Orthorhombic AuPdSi2 from first principles

AuPdSi2 was derived from LiNiSi2 (Cmcm; itself made from LaNiSi2 by substitution) by replacing Ni by Pd, then replacing Li by Au.

We optimised the atoms and lattice with plane-wave PBE in VASP, keeping the symmetry. For comparison we relaxed it with the machine-learned potential PET-OMat-S.

Computing times, on virtual CPUs of a shared server
Method | k-points | One run
PBE (VASP) | 10×10×10 | 2.5 min on 6 CPUs
r2SCAN (VASP) | 10×10×10 | 3.9 min on 8 CPUs
PET-OMat-S | n/a | under 1 s on 1 CPU
One run is the wall time to compute the 8-atom cell from scratch, at fixed geometry with those k-points, plus any analysis of its bands, orbitals and charges, which differs between methods.

A machine-learned potential finds that this structure, once disturbed, distorts and gains at least 65 meV per atom. The density of states is a broadened average over interpolated bands, and can be 20% or more from the value at the Fermi level itself.

Method | Formation energy (eV/atom) | Volume per atom (Å³) | Density of states at E_F (states/eV per atom)
PBE | −0.076 | 16.41 | 0.41
PET-OMat-S | −0.085 | 16.38 | n/a

It has no band gap in PBE. Local-orbital optB88-vdW in the program CP2K disagrees on the formation energy, giving 0.045 eV/atom.

At 0 K, PET-OMat-S finds it unstable, with imaginary vibration at the zone centre (down to 70i cm⁻¹).

data_AuPdSi2
_symmetry_space_group_name_H-M 'Cmcm'
_symmetry_Int_Tables_number 63
_cell_length_a 3.703
_cell_length_b 19.763
_cell_length_c 3.588
_cell_angle_alpha 90
_cell_angle_beta 90
_cell_angle_gamma 90
loop_
_atom_site_label
_atom_site_fract_x
_atom_site_fract_y
_atom_site_fract_z
Au1 0 0.0938 0.75
Si1 0 0.5399 0.25
Si2 0 0.2486 0.25
Pd1 0 0.6651 0.25